Relaxed structures: Nb3Rh

In Nb3Rh, one Rh atom in 8 was replaced by Co, Ni or Cu. All runs used one cell of 32 atoms, in which the atoms and the lattice relaxed.

Co substituting for Rh in Nb3Rh (Pm-3n), 1 in 8, relaxed in r2SCAN:
{"group": "Im-3", "cell": {"a": 10.275}, "sites": [["Co", "2a", 0, 0, 0], ["Nb", "24g", 0, 0.247, 0.1247], ["Nb", "24g", 0, 0.2502, 0.3752], ["Rh", "6b", 0, 0, 0.5], ["Rh", "8c", 0.25, 0.25, 0.25]]}

Co substituting for Rh in Nb3Rh (Pm-3n), 1 in 8, relaxed in PBEsol:
{"group": "Im-3", "cell": {"a": 10.197}, "sites": [["Co", "2a", 0, 0, 0], ["Nb", "24g", 0, 0.247, 0.1246], ["Nb", "24g", 0, 0.2503, 0.3751], ["Rh", "6b", 0, 0, 0.5], ["Rh", "8c", 0.25, 0.25, 0.25]]}

Co substituting for Rh in Nb3Rh (Pm-3n), 1 in 8, relaxed in HSE06:
{"group": "Im-3", "cell": {"a": 10.23}, "sites": [["Co", "2a", 0, 0, 0], ["Nb", "24g", 0, 0.2469, 0.1249], ["Nb", "24g", 0, 0.2501, 0.3752], ["Rh", "6b", 0, 0, 0.5], ["Rh", "8c", 0.25, 0.25, 0.25]]}

Ni substituting for Rh in Nb3Rh (Pm-3n), 1 in 8, relaxed in r2SCAN:
{"group": "Im-3", "cell": {"a": 10.279}, "sites": [["Nb", "24g", 0, 0.248, 0.1249], ["Nb", "24g", 0, 0.2503, 0.3752], ["Ni", "2a", 0, 0, 0], ["Rh", "6b", 0, 0, 0.5], ["Rh", "8c", 0.25, 0.25, 0.25]]}

Ni substituting for Rh in Nb3Rh (Pm-3n), 1 in 8, relaxed in PBEsol:
{"group": "Im-3", "cell": {"a": 10.2}, "sites": [["Nb", "24g", 0, 0.2479, 0.1249], ["Nb", "24g", 0, 0.2504, 0.3752], ["Ni", "2a", 0, 0, 0], ["Rh", "6b", 0, 0, 0.5], ["Rh", "8c", 0.25, 0.25, 0.25]]}

Ni substituting for Rh in Nb3Rh (Pm-3n), 1 in 8, relaxed in HSE06:
{"group": "Im-3", "cell": {"a": 10.234}, "sites": [["Nb", "24g", 0, 0.2486, 0.125], ["Nb", "24g", 0, 0.2502, 0.3751], ["Ni", "2a", 0, 0, 0], ["Rh", "6b", 0, 0, 0.5], ["Rh", "8c", 0.25, 0.25, 0.25]]}

Cu substituting for Rh in Nb3Rh (Pm-3n), 1 in 8, relaxed in r2SCAN:
{"group": "Im-3", "cell": {"a": 10.285}, "sites": [["Cu", "2a", 0, 0, 0], ["Nb", "24g", 0, 0.2487, 0.1255], ["Nb", "24g", 0, 0.2507, 0.3754], ["Rh", "6b", 0, 0, 0.5], ["Rh", "8c", 0.25, 0.25, 0.25]]}

Cu substituting for Rh in Nb3Rh (Pm-3n), 1 in 8, relaxed in PBEsol:
{"group": "Im-3", "cell": {"a": 10.206}, "sites": [["Cu", "2a", 0, 0, 0], ["Nb", "24g", 0, 0.2487, 0.1254], ["Nb", "24g", 0, 0.2508, 0.3753], ["Rh", "6b", 0, 0, 0.5], ["Rh", "8c", 0.25, 0.25, 0.25]]}

Cu substituting for Rh in Nb3Rh (Pm-3n), 1 in 8, relaxed in HSE06:
{"group": "Im-3", "cell": {"a": 10.243}, "sites": [["Cu", "2a", 0, 0, 0], ["Nb", "24g", 0, 0.2494, 0.1256], ["Nb", "24g", 0, 0.2507, 0.3754], ["Rh", "6b", 0, 0, 0.5], ["Rh", "8c", 0.25, 0.25, 0.25]]}
